Li3Ta2NbCo3Al3 (Imm2)

Li3Ta2NbCo3Al3 was built from LiTaCoAl (F-43m) by replacing 33.3% of the Ta by Nb in an ordered pattern.

Method
The geometry is from HSE06 (our DFT code, 420 eV cutoff) under symmetry constraints. Single-point runs followed with G0W0@PBEsol (VASP). Values from r2SCAN (our DFT code) follow a separate relaxation.

Computing times, on virtual CPUs of a shared AMD EPYC server
Method | k-points | One run
HSE06 (our DFT code) | 5×5×5 | 2.3 min on 2 CPUs
r2SCAN (our DFT code) | 6×6×6 | 93 s on 1 CPU
r2SCAN+rVV10 (our DFT code) | 6×6×6 | 50 s on 1 CPU
MGGAC (VASP) | 6×6×6 | not given
revM11 (VASP) | 3×3×3 | not given
G0W0@PBEsol (VASP) | 4×4×4 | not given
evGW0@PBEsol (VASP) | 2×2×2 | not given
One run is the wall time to compute the 12-atom cell from scratch, at fixed geometry with those k-points, plus any analysis of its bands, orbitals and charges, which differs between methods. Semilocal runs correct the energies, forces and stresses of HSE06 (our DFT code) for a coarse k-mesh, and a single run's time leaves them out.

The G0W0@PBEsol gap is rough, as its basis and k-mesh aren't fully converged. The properties listed below are for a state with no moment on Co. A review of the runs doubts the band gap from revM11 (VASP), as the step to a band edge, which was taken from another method's bands, may not hold here.

Structure
data_Li3Ta2NbCo3Al3
_symmetry_space_group_name_H-M 'Imm2'
_symmetry_Int_Tables_number 44
_cell_length_a 4.159
_cell_length_b 12.477
_cell_length_c 5.882
_cell_angle_alpha 90
_cell_angle_beta 90
_cell_angle_gamma 90
loop_
_atom_site_label
_atom_site_fract_x
_atom_site_fract_y
_atom_site_fract_z
Li1 0 0 0.9974
Li2 0 0.3339 0.0013
Al1 0.5 0 0.2497
Al2 0 0.1674 0.7502
Co1 0 0 0.4996
Co2 0 0.3331 0.5002
Nb1 0 0.5 0.2499
Ta1 0 0.1664 0.25

Stability
At 0 K, PBEsol in our DFT code finds no imaginary vibration at the zone centre.

Properties
Method | Band gap (eV) | Formation energy (eV/atom) | Volume per atom (Å³) | Bulk modulus (GPa)
HSE06 | 1.26 | −0.228 | 12.72 | 168
G0W0@PBEsol | 0.90 | n/a | n/a | n/a
r2SCAN | 0.96 | −0.312 | 12.88 | 161

In HSE06 the gap is indirect. The self-consistent evGW0@PBEsol in the program VASP gives a band gap of 0.77 eV. revM11 typically makes a semiconductor's gap 4.3 eV too wide. The hybrid revM11 in the program VASP disagrees on the band gap, giving 5.81 eV.